Relaxed structures: FeO2

A uniaxial stress strained FeO2 along [100]. Positive strain is tensile. The atoms and the rest of the lattice relaxed, so that the only stress is the imposed one.

FeO2 (P42nm), spin-polarized, relaxed in PBEsol:
{"group": "P4_2nm", "cell": {"a": 4.291, "c": 2.817}, "sites": [["Fe", "2a", 0, 0, 0.0019], ["O", "4c", 0.1936, 0.8064, 0.499]]}

FeO2 (P42nm), -0.8% uniaxial strain along [100], spin-polarized, relaxed in PBEsol:
{"group": "Pnn2", "cell": {"a": 4.256, "b": 4.317, "c": 2.819}, "sites": [["Fe", "2a", 0, 0, 0.0019], ["O", "4c", 0.1982, 0.8108, 0.499]]}

FeO2 (P42nm), +0.8% uniaxial strain along [100], spin-polarized, relaxed in PBEsol:
{"group": "Pnn2", "cell": {"a": 4.263, "b": 4.325, "c": 2.816}, "sites": [["Fe", "2a", 0, 0, 0.9981], ["O", "4c", 0.1983, 0.8109, 0.5009]]}

FeO2 (P42nm), +1.6% uniaxial strain along [100], spin-polarized, relaxed in PBEsol:
{"group": "Pnn2", "cell": {"a": 4.235, "b": 4.359, "c": 2.813}, "sites": [["Fe", "2a", 0, 0, 0.9982], ["O", "4c", 0.2027, 0.815, 0.5009]]}

FeO2 (P42nm), +1.6% uniaxial strain along [100], other dimensions held, spin-polarized, relaxed in PBEsol:
{"group": "Pnn2", "cell": {"a": 4.291, "b": 4.359, "c": 2.817}, "sites": [["Fe", "2a", 0, 0, 0.9983], ["O", "4c", 0.1977, 0.8111, 0.5009]]}

FeO2 (P42nm), +1.6% uniaxial strain along [100], other dimensions held, spin-polarized, relaxed in r2SCAN:
{"group": "Pnn2", "cell": {"a": 4.299, "b": 4.368, "c": 2.851}, "sites": [["Fe", "2a", 0, 0, 0.0016], ["O", "4c", 0.1999, 0.8176, 0.4992]]}
